Relaxed structures: YTaN2

Films of YTaN2 with (10-10) faces were cut to different thicknesses. Each has the bulk's composition, and bare surfaces. Indices refer to the conventional cell of the ordered crystal (R-3m). The in-plane lattice was held at the bulk's, and all atoms relaxed.

YTaN2 (R-3m), relaxed in PBEsol:
{"group": "R-3m", "cell": {"a": 3.21, "c": 16.023}, "sites": [["N", "6c", 0, 0, 0.2403], ["Ta", "3b", 0, 0, 0.5], ["Y", "3a", 0, 0, 0]]}

The (10-10) surface of YTaN2 (R-3m), 3.7 Å film, relaxed in r2SCAN:
16
Lattice="3.2343 0 0 0 16.1001 0 0 0 15.78" pbc="T T F"
Y 1.617 4.603 5.538
N 0 5.837 6.577
N 1.617 8.759 6.685
N 1.617 3.029 7.041
Ta 1.617 13.712 6.991
Ta 1.617 7.088 7.5
Y 0 9.895 7.683
N 0 15.005 7.65
Y 1.617 0.838 8.097
N 1.617 11.829 8.13
Ta 0 3.645 8.28
N 0 7.704 8.739
Ta 0 13.122 8.789
N 0 1.974 9.095
N 1.617 4.897 9.203
Y 0 6.13 10.242

The (10-10) surface of YTaN2 (R-3m), 3.7 Å film, relaxed in PBEsol:
16
Lattice="3.2101 0 0 0 16.0226 0 0 0 15.78" pbc="T T F"
Y 1.605 4.589 5.543
N 0 5.762 6.623
N 1.605 8.685 6.719
N 1.605 3.011 6.999
Ta 1.605 13.658 6.981
Ta 1.605 7.003 7.548
N 0 14.912 7.641
Y 0 9.811 7.706
Y 1.605 0.87 8.074
N 1.605 11.792 8.139
Ta 0 3.679 8.232
N 0 7.671 8.781
Ta 0 13.046 8.799
N 0 1.997 9.061
N 1.605 4.919 9.157
Y 0 6.093 10.237

The (10-10) surface of YTaN2 (R-3m), 4.6 Å film, relaxed in r2SCAN:
20
Lattice="3.2343 0 0 0 16.1001 0 0 0 16.7067" pbc="T T F"
N 1.617 8.87 6.511
N 1.617 1.729 6.644
Y 1.617 5.522 6.748
Y 0 10.271 6.675
Ta 1.617 13.297 6.82
Ta 0 2.593 7.276
N 0 14.475 7.484
N 0 6.647 7.815
N 1.617 12.125 8.254
Y 1.617 0 8.353
Ta 1.617 8.05 8.353
N 1.617 3.976 8.453
N 0 9.453 8.892
N 0 1.625 9.223
Ta 0 13.507 9.431
Ta 1.617 2.803 9.887
Y 0 5.829 10.032
Y 1.617 10.578 9.959
N 1.617 14.371 10.062
N 1.617 7.23 10.195

The (10-10) surface of YTaN2 (R-3m), 4.6 Å film, relaxed in PBEsol:
20
Lattice="3.2101 0 0 0 16.0226 0 0 0 16.7067" pbc="T T F"
N 1.605 8.861 6.529
N 1.605 1.726 6.663
Y 0 10.258 6.729
Y 1.605 5.486 6.757
Ta 1.605 13.25 6.808
Ta 0 2.587 7.325
N 0 14.434 7.467
N 0 6.621 7.791
N 1.605 12.042 8.227
Y 1.605 0 8.353
Ta 1.605 8.011 8.353
N 1.605 3.981 8.479
N 0 9.402 8.916
N 0 1.589 9.24
Ta 0 13.435 9.381
Ta 1.605 2.773 9.898
Y 1.605 10.537 9.949
Y 0 5.765 9.978
N 1.605 14.296 10.044
N 1.605 7.161 10.178

The (10-10) surface of YTaN2 (R-3m), 5.6 Å film, relaxed in r2SCAN:
24
Lattice="3.2343 0 0 0 16.1001 0 0 0 17.6334" pbc="T T F"
Ta 1.617 13.224 6.548
N 1.617 2.004 6.561
Y 1.617 5.426 6.831
N 1.617 9.046 6.865
N 0 14.467 7.039
Y 0 10.485 7.189
Ta 0 2.697 7.436
Y 1.617 16.078 7.738
N 0 6.685 7.909
N 1.617 12.211 8.207
Ta 1.617 8.012 8.425
N 1.617 3.965 8.586
N 0 1.402 9.048
Ta 0 13.454 9.208
N 0 9.256 9.427
N 1.617 14.782 9.724
Y 0 5.388 9.896
Ta 1.617 2.67 10.197
Y 1.617 10.982 10.444
N 1.617 7 10.595
N 0 12.421 10.768
Y 0 16.041 10.802
N 0 3.363 11.072
Ta 0 8.243 11.085

The (10-10) surface of YTaN2 (R-3m), 5.6 Å film, relaxed in PBEsol:
24
Lattice="3.2101 0 0 0 16.0226 0 0 0 17.6334" pbc="T T F"
N 1.605 2 6.568
Ta 1.605 13.177 6.605
Y 1.605 5.408 6.831
N 1.605 8.995 6.852
N 0 14.395 7.035
Y 0 10.42 7.235
Ta 0 2.682 7.466
Y 1.605 16.015 7.78
N 0 6.644 7.872
N 1.605 12.122 8.247
Ta 1.605 7.968 8.43
N 1.605 3.968 8.576
N 0 1.373 9.057
Ta 0 13.395 9.203
N 0 9.242 9.387
N 1.605 14.72 9.762
Y 0 5.348 9.853
Ta 1.605 2.659 10.167
Y 1.605 10.944 10.398
N 1.605 6.968 10.599
N 0 12.369 10.781
Y 0 15.955 10.803
Ta 0 8.186 11.028
N 0 3.341 11.065
